Relaxed structures: LiMgAuSn

In LiMgAuSn, every Mg atom was replaced by Sc, Zn, Cd or In. Each began in the structure of LiMgAuSn, and the atoms and the lattice relaxed within its symmetry.

LiMgAuSn (F-43m), unstable to distortion according to a learned potential, relaxed in r2SCAN (our DFT code):
{"group": "F-43m", "cell": {"a": 6.626}, "sites": [["Au", "4d", 0.25, 0.25, 0.75], ["Li", "4c", 0.25, 0.25, 0.25], ["Mg", "4b", 0, 0, 0.5], ["Sn", "4a", 0, 0, 0]]}

LiMgAuSn (F-43m), unstable to distortion according to a learned potential, relaxed in LDA (VASP):
{"group": "F-43m", "cell": {"a": 6.542}, "sites": [["Au", "4d", 0.25, 0.25, 0.75], ["Li", "4c", 0.25, 0.25, 0.25], ["Mg", "4b", 0, 0, 0.5], ["Sn", "4a", 0, 0, 0]]}

LiScAuSn (F-43m), unstable to distortion according to a learned potential, relaxed in PBEsol (our DFT code):
{"group": "F-43m", "cell": {"a": 6.615}, "sites": [["Au", "4d", 0.25, 0.25, 0.75], ["Li", "4c", 0.25, 0.25, 0.25], ["Sc", "4b", 0, 0, 0.5], ["Sn", "4a", 0, 0, 0]]}

LiScAuSn (F-43m), unstable to distortion according to a learned potential, relaxed in LDA (VASP):
{"group": "F-43m", "cell": {"a": 6.555}, "sites": [["Au", "4d", 0.25, 0.25, 0.75], ["Li", "4c", 0.25, 0.25, 0.25], ["Sc", "4b", 0, 0, 0.5], ["Sn", "4a", 0, 0, 0]]}

LiZnAuSn (F-43m), unstable to distortion according to a learned potential, relaxed in PBEsol (our DFT code):
{"group": "F-43m", "cell": {"a": 6.498}, "sites": [["Au", "4d", 0.25, 0.25, 0.75], ["Li", "4c", 0.25, 0.25, 0.25], ["Sn", "4a", 0, 0, 0], ["Zn", "4b", 0, 0, 0.5]]}

LiZnAuSn (F-43m), unstable to distortion according to a learned potential, relaxed in LDA (VASP):
{"group": "F-43m", "cell": {"a": 6.438}, "sites": [["Au", "4d", 0.25, 0.25, 0.75], ["Li", "4c", 0.25, 0.25, 0.25], ["Sn", "4a", 0, 0, 0], ["Zn", "4b", 0, 0, 0.5]]}

LiCdAuSn (F-43m), unstable to distortion according to a learned potential, relaxed in r2SCAN (our DFT code):
{"group": "F-43m", "cell": {"a": 6.747}, "sites": [["Au", "4d", 0.25, 0.25, 0.75], ["Cd", "4b", 0, 0, 0.5], ["Li", "4c", 0.25, 0.25, 0.25], ["Sn", "4a", 0, 0, 0]]}

LiCdAuSn (F-43m), unstable to distortion according to a learned potential, relaxed in LDA (VASP):
{"group": "F-43m", "cell": {"a": 6.632}, "sites": [["Au", "4d", 0.25, 0.25, 0.75], ["Cd", "4b", 0, 0, 0.5], ["Li", "4c", 0.25, 0.25, 0.25], ["Sn", "4a", 0, 0, 0]]}

LiInAuSn (F-43m), unstable to distortion according to a learned potential, relaxed in PBEsol (our DFT code):
{"group": "F-43m", "cell": {"a": 6.836}, "sites": [["Au", "4d", 0.25, 0.25, 0.75], ["In", "4b", 0, 0, 0.5], ["Li", "4c", 0.25, 0.25, 0.25], ["Sn", "4a", 0, 0, 0]]}

LiInAuSn (F-43m), unstable to distortion according to a learned potential, relaxed in LDA (VASP):
{"group": "F-43m", "cell": {"a": 6.773}, "sites": [["Au", "4d", 0.25, 0.25, 0.75], ["In", "4b", 0, 0, 0.5], ["Li", "4c", 0.25, 0.25, 0.25], ["Sn", "4a", 0, 0, 0]]}

LiCdAuSn (F-43m), held on the lattice of LiMgAuSn, relaxed in r2SCAN (our DFT code):
{"group": "F-43m", "cell": {"a": 6.626}, "sites": [["Au", "4d", 0.25, 0.25, 0.75], ["Cd", "4b", 0, 0, 0.5], ["Li", "4c", 0.25, 0.25, 0.25], ["Sn", "4a", 0, 0, 0]]}

LiCdAuSn (F-43m), held on the lattice of LiMgAuSn, relaxed in PBEsol (our DFT code):
{"group": "F-43m", "cell": {"a": 6.605}, "sites": [["Au", "4d", 0.25, 0.25, 0.75], ["Cd", "4b", 0, 0, 0.5], ["Li", "4c", 0.25, 0.25, 0.25], ["Sn", "4a", 0, 0, 0]]}

LiCdAuSn (F-43m), held on the lattice of LiMgAuSn, relaxed in LDA (VASP):
{"group": "F-43m", "cell": {"a": 6.542}, "sites": [["Au", "4d", 0.25, 0.25, 0.75], ["Cd", "4b", 0, 0, 0.5], ["Li", "4c", 0.25, 0.25, 0.25], ["Sn", "4a", 0, 0, 0]]}
